Relaxed structures: SrIrZn2

In SrIrZn2, one Sr atom in 8 was replaced by Y, Ba or La. All runs used one cell of 32 atoms, in which the atoms and the lattice relaxed.

Y substituting for Sr in SrIrZn2 (R3m), 1 in 8, relaxed in r2SCAN:
{"group": "R3m", "cell": {"a": 8.693, "c": 31.882}, "sites": [["Ir", "3a", 0, 0, 0.4201], ["Ir", "3a", 0, 0, 0.904], ["Ir", "9b", 0.0001, 0.5, 0.4031], ["Ir", "9b", 0.1693, 0.3386, 0.234], ["Sr", "3a", 0, 0, 0.9986], ["Sr", "9b", 0.1686, 0.3373, 0.8318], ["Sr", "9b", 0.1697, 0.3394, 0.3328], ["Y", "3a", 0, 0, 0.5069], ["Zn", "3a", 0, 0, 0.0916], ["Zn", "3a", 0, 0, 0.2395], ["Zn", "3a", 0, 0, 0.5964], ["Zn", "3a", 0, 0, 0.7403], ["Zn", "9b", 0.1673, 0.3346, 0.5699], ["Zn", "9b", 0.1674, 0.3347, 0.9263], ["Zn", "9b", 0.1676, 0.3353, 0.0739], ["Zn", "9b", 0.1678, 0.3356, 0.4283]]}

Y substituting for Sr in SrIrZn2 (R3m), 1 in 8, relaxed in PBEsol:
{"group": "R3m", "cell": {"a": 8.653, "c": 31.414}, "sites": [["Ir", "3a", 0, 0, 0.4189], ["Ir", "3a", 0, 0, 0.9035], ["Ir", "9b", 0.0001, 0.5, 0.4025], ["Ir", "9b", 0.1692, 0.3384, 0.2336], ["Sr", "3a", 0, 0, 0.9986], ["Sr", "9b", 0.1684, 0.3369, 0.8319], ["Sr", "9b", 0.1692, 0.3384, 0.3329], ["Y", "3a", 0, 0, 0.5065], ["Zn", "3a", 0, 0, 0.0924], ["Zn", "3a", 0, 0, 0.239], ["Zn", "3a", 0, 0, 0.5969], ["Zn", "3a", 0, 0, 0.7399], ["Zn", "9b", 0.1672, 0.3344, 0.57], ["Zn", "9b", 0.1674, 0.3349, 0.9269], ["Zn", "9b", 0.1675, 0.335, 0.0738], ["Zn", "9b", 0.168, 0.3361, 0.4291]]}

Y substituting for Sr in SrIrZn2 (R3m), 1 in 8, relaxed in HSE06:
{"group": "R3m", "cell": {"a": 8.763, "c": 31.961}, "sites": [["Ir", "3a", 0, 0, 0.0957], ["Ir", "3a", 0, 0, 0.5792], ["Ir", "9b", 0.0053, 0.5026, 0.099], ["Ir", "9b", 0.1667, 0.3334, 0.9301], ["Sr", "3a", 0, 0, 0.0014], ["Sr", "9b", 0.0046, 0.5023, 0.5015], ["Sr", "9b", 0.0062, 0.5031, 0.0004], ["Y", "3a", 0, 0, 0.4935], ["Zn", "3a", 0, 0, 0.2605], ["Zn", "3a", 0, 0, 0.4042], ["Zn", "3a", 0, 0, 0.7605], ["Zn", "3a", 0, 0, 0.9086], ["Zn", "9b", 0.0009, 0.5004, 0.4072], ["Zn", "9b", 0.001, 0.5005, 0.764], ["Zn", "9b", 0.0023, 0.5012, 0.2591], ["Zn", "9b", 0.0027, 0.5014, 0.9049]]}

Ba substituting for Sr in SrIrZn2 (R3m), 1 in 8, relaxed in r2SCAN:
{"group": "R3m", "cell": {"a": 8.728, "c": 32.419}, "sites": [["Ba", "3a", 0, 0, 0.4983], ["Ir", "3a", 0, 0, 0.4014], ["Ir", "3a", 0, 0, 0.9051], ["Ir", "9b", 0.0004, 0.5002, 0.9057], ["Ir", "9b", 0.167, 0.3341, 0.7389], ["Sr", "3a", 0, 0, 0.0002], ["Sr", "9b", 0.0024, 0.5012, 0.5003], ["Sr", "9b", 0.0026, 0.5013, 0.9996], ["Zn", "3a", 0, 0, 0.0937], ["Zn", "3a", 0, 0, 0.2385], ["Zn", "3a", 0, 0, 0.594], ["Zn", "3a", 0, 0, 0.7373], ["Zn", "9b", 0.0001, 0.5, 0.7388], ["Zn", "9b", 0.1669, 0.3337, 0.9267], ["Zn", "9b", 0.1669, 0.3339, 0.5746], ["Zn", "9b", 0.168, 0.336, 0.4254]]}

Ba substituting for Sr in SrIrZn2 (R3m), 1 in 8, relaxed in PBEsol:
{"group": "R3m", "cell": {"a": 8.683, "c": 31.952}, "sites": [["Ba", "3a", 0, 0, 0.5013], ["Ir", "3a", 0, 0, 0.0954], ["Ir", "3a", 0, 0, 0.5984], ["Ir", "9b", 0.0006, 0.5003, 0.5952], ["Ir", "9b", 0.1668, 0.3335, 0.4283], ["Sr", "3a", 0, 0, 0.9998], ["Sr", "9b", 0.1679, 0.3358, 0.8331], ["Sr", "9b", 0.168, 0.336, 0.3337], ["Zn", "3a", 0, 0, 0.263], ["Zn", "3a", 0, 0, 0.4053], ["Zn", "3a", 0, 0, 0.7617], ["Zn", "3a", 0, 0, 0.9058], ["Zn", "9b", 0.0005, 0.5003, 0.7588], ["Zn", "9b", 0.0006, 0.5003, 0.4061], ["Zn", "9b", 0.0026, 0.5013, 0.9072], ["Zn", "9b", 0.1667, 0.3334, 0.5945]]}

Ba substituting for Sr in SrIrZn2 (R3m), 1 in 8, relaxed in HSE06:
{"group": "R3m", "cell": {"a": 8.8, "c": 32.493}, "sites": [["Ba", "3a", 0, 0, 0.4986], ["Ir", "3a", 0, 0, 0.4022], ["Ir", "3a", 0, 0, 0.9054], ["Ir", "9b", 0.0003, 0.5002, 0.906], ["Ir", "9b", 0.167, 0.334, 0.7392], ["Sr", "3a", 0, 0, 0.0002], ["Sr", "9b", 0.0025, 0.5012, 0.5002], ["Sr", "9b", 0.0028, 0.5014, 0.9995], ["Zn", "3a", 0, 0, 0.0936], ["Zn", "3a", 0, 0, 0.2384], ["Zn", "3a", 0, 0, 0.5939], ["Zn", "3a", 0, 0, 0.7373], ["Zn", "9b", 0.0003, 0.5001, 0.7387], ["Zn", "9b", 0.1668, 0.3337, 0.9264], ["Zn", "9b", 0.1669, 0.3338, 0.5743], ["Zn", "9b", 0.168, 0.336, 0.4251]]}

La substituting for Sr in SrIrZn2 (R3m), 1 in 8, relaxed in r2SCAN:
{"group": "R3m", "cell": {"a": 8.717, "c": 31.975}, "sites": [["Ir", "3a", 0, 0, 0.0956], ["Ir", "3a", 0, 0, 0.5842], ["Ir", "9b", 0.0003, 0.5001, 0.5963], ["Ir", "9b", 0.0039, 0.5019, 0.0985], ["La", "3a", 0, 0, 0.4966], ["Sr", "3a", 0, 0, 0.0011], ["Sr", "9b", 0.0004, 0.5002, 0.501], ["Sr", "9b", 0.0033, 0.5017, 0.0006], ["Zn", "3a", 0, 0, 0.2617], ["Zn", "3a", 0, 0, 0.4036], ["Zn", "3a", 0, 0, 0.7624], ["Zn", "3a", 0, 0, 0.908], ["Zn", "9b", 0.0002, 0.5001, 0.2593], ["Zn", "9b", 0.0014, 0.5007, 0.7609], ["Zn", "9b", 0.0021, 0.5011, 0.4068], ["Zn", "9b", 0.0049, 0.5024, 0.9062]]}

La substituting for Sr in SrIrZn2 (R3m), 1 in 8, relaxed in PBEsol:
{"group": "R3m", "cell": {"a": 8.673, "c": 31.524}, "sites": [["Ir", "3a", 0, 0, 0.0961], ["Ir", "3a", 0, 0, 0.585], ["Ir", "9b", 0.0003, 0.5001, 0.597], ["Ir", "9b", 0.0041, 0.502, 0.099], ["La", "3a", 0, 0, 0.4965], ["Sr", "3a", 0, 0, 0.001], ["Sr", "9b", 0.002, 0.501, 0.0006], ["Sr", "9b", 0.1668, 0.3335, 0.8344], ["Zn", "3a", 0, 0, 0.2627], ["Zn", "3a", 0, 0, 0.4029], ["Zn", "3a", 0, 0, 0.7629], ["Zn", "3a", 0, 0, 0.9072], ["Zn", "9b", 0.0001, 0.5001, 0.2592], ["Zn", "9b", 0.0013, 0.5007, 0.7607], ["Zn", "9b", 0.0024, 0.5012, 0.4064], ["Zn", "9b", 0.0054, 0.5027, 0.9053]]}

La substituting for Sr in SrIrZn2 (R3m), 1 in 8, relaxed in HSE06:
{"group": "R3m", "cell": {"a": 8.788, "c": 32.059}, "sites": [["Ir", "3a", 0, 0, 0.4167], ["Ir", "3a", 0, 0, 0.9048], ["Ir", "9b", 0.1668, 0.3336, 0.7372], ["Ir", "9b", 0.1687, 0.3374, 0.2352], ["La", "3a", 0, 0, 0.5037], ["Sr", "3a", 0, 0, 0.9989], ["Sr", "9b", 0.1671, 0.3342, 0.8322], ["Sr", "9b", 0.1683, 0.3365, 0.3328], ["Zn", "3a", 0, 0, 0.0919], ["Zn", "3a", 0, 0, 0.2372], ["Zn", "3a", 0, 0, 0.5961], ["Zn", "3a", 0, 0, 0.7377], ["Zn", "9b", 0.1669, 0.3339, 0.0743], ["Zn", "9b", 0.1673, 0.3346, 0.5719], ["Zn", "9b", 0.1677, 0.3353, 0.9262], ["Zn", "9b", 0.1693, 0.3386, 0.4272]]}
